Computed properties of Nb3Ir4Ge4 (Immm)

This crystal was built from Zr3Co4Ge4 (Immm) by replacing Zr by Nb, then replacing Co by Ir.

How was it computed?
VASP relaxed the cell in r2SCAN, with PBE PAW potentials (Ge_d, Nb_sv, Ir), a 500 eV cutoff, Gaussian smearing of 0.1 eV. That geometry also served for AM05 (VASP). A copy was also relaxed with PBEsol (GPAW) and the machine-learned potential SevenNet-l3i5.

Computing times, on virtual CPUs of a shared Intel Xeon server
Method | k-points | One run
r2SCAN (VASP) | 8×8×8 | not given
PBEsol (GPAW) | 8×8×8 | 7.6 min on 8 CPUs
AM05 (VASP) | 8×8×8 | not given
SevenNet-l3i5 | n/a | 1 s on 1 CPU
One run is the wall time to compute the 11-atom cell from scratch, at fixed geometry with those k-points, plus any analysis of its bands, orbitals and charges, which differs between methods.

The density of states is a broadened average over interpolated bands, and can be 20% or more from the value at the Fermi level itself.

Where are the atoms?
The crystal is orthorhombic (Immm). Its primitive cell in extended XYZ format, in Å:
11
Lattice="-3.954 0 0 0 6.8792 0 1.977 -3.4396 -6.4438" pbc="T T T"
Ir -1.977 5.443 -2.257
Ir 0 -2.003 -4.187
Ir -1.977 1.436 -2.257
Ir 0 2.003 -4.187
Ge -1.977 4.791 0
Ge -1.977 2.088 0
Ge -1.977 3.44 -3.722
Ge 0 0 -2.721
Nb 0 0 0
Nb 0 3.44 -1.502
Nb -1.977 0 -4.942

What is known of its stability?
At 0 K, SevenNet-l3i5 finds it unstable, with imaginary vibration at the zone centre (down to 43i cm⁻¹).

What does the calculation predict?
Property | r2SCAN | PBEsol | SevenNet-l3i5 | AM05
Formation energy (eV/atom) | −0.379 | −0.351 | −0.341 | n/a
Volume per atom (Å³) | 15.93 | 15.71 | 16.26 | n/a
Density of states within 0.4 eV of E_F (states/eV per atom) | 0.49 | 0.55 | n/a | 0.56

It has no band gap in r2SCAN, and the states at the Fermi level are mainly Nb d and Ir d.